Relaxed structures: Ag5ZnSb

The amount of In in Ag5ZnSb was varied, by putting it in place of one Zn atom in cells of 56 and 28 atoms. In each cell the atoms and the lattice relaxed.

Ag5ZnSb (P4/mmm), relaxed in HSE06:
{"group": "P4/mmm", "cell": {"a": 4.149, "c": 7.979}, "sites": [["Ag", "1a", 0, 0, 0], ["Ag", "4i", 0, 0.5, 0.2494], ["Sb", "1b", 0, 0, 0.5], ["Zn", "1c", 0.5, 0.5, 0]]}

In substituting for Zn in Ag5ZnSb (P4/mmm), 12.5% In, relaxed in PBEsol:
{"group": "I4/mmm", "cell": {"a": 11.446, "c": 16.014}, "sites": [["Ag", "8i", 0, 0.2523, 0], ["Ag", "8j", 0, 0.2465, 0.5], ["Ag", "16m", 0.1248, 0.1248, 0.3754], ["Ag", "16m", 0.1281, 0.1281, 0.1265], ["Ag", "32o", 0.1239, 0.3746, 0.3781], ["In", "2a", 0, 0, 0], ["Sb", "16n", 0, 0.2534, 0.2499], ["Zn", "2b", 0, 0, 0.5], ["Zn", "4c", 0, 0.5, 0], ["Zn", "8h", 0.2493, 0.2493, 0.5]]}

In substituting for Zn in Ag5ZnSb (P4/mmm), 12.5% In, relaxed in r2SCAN:
{"group": "I4/mmm", "cell": {"a": 11.651, "c": 15.998}, "sites": [["Ag", "8i", 0, 0.2515, 0], ["Ag", "8j", 0, 0.2452, 0.5], ["Ag", "16m", 0.1247, 0.1247, 0.3747], ["Ag", "16m", 0.1286, 0.1286, 0.127], ["Ag", "32o", 0.1239, 0.3744, 0.3788], ["In", "2a", 0, 0, 0], ["Sb", "16n", 0, 0.2544, 0.2498], ["Zn", "2b", 0, 0, 0.5], ["Zn", "4c", 0, 0.5, 0], ["Zn", "8h", 0.2491, 0.2491, 0.5]]}

In substituting for Zn in Ag5ZnSb (P4/mmm), 25% In, relaxed in PBEsol:
{"group": "I4/mmm", "cell": {"a": 8.119, "c": 16.016}, "sites": [["Ag", "8h", 0.2462, 0.2462, 0.5], ["Ag", "16n", 0, 0.2483, 0.3762], ["Ag", "16n", 0, 0.2563, 0.1253], ["In", "2a", 0, 0, 0], ["Sb", "8f", 0.25, 0.25, 0.25], ["Zn", "2b", 0, 0, 0.5], ["Zn", "4c", 0, 0.5, 0]]}

In substituting for Zn in Ag5ZnSb (P4/mmm), 25% In, relaxed in r2SCAN:
{"group": "I4/mmm", "cell": {"a": 8.238, "c": 16.101}, "sites": [["Ag", "8h", 0.2461, 0.2461, 0.5], ["Ag", "16n", 0, 0.2484, 0.3765], ["Ag", "16n", 0, 0.2568, 0.1252], ["In", "2a", 0, 0, 0], ["Sb", "8f", 0.25, 0.25, 0.25], ["Zn", "2b", 0, 0, 0.5], ["Zn", "4c", 0, 0.5, 0]]}

In substituting for Zn in Ag5ZnSb (P4/mmm), 25% In, relaxed in HSE06:
{"group": "I4/mmm", "cell": {"a": 8.429, "c": 15.699}, "sites": [["Ag", "8h", 0.2469, 0.2469, 0.5], ["Ag", "16n", 0, 0.2491, 0.3744], ["Ag", "16n", 0, 0.2557, 0.127], ["In", "2a", 0, 0, 0], ["Sb", "8f", 0.25, 0.25, 0.25], ["Zn", "2b", 0, 0, 0.5], ["Zn", "4c", 0, 0.5, 0]]}
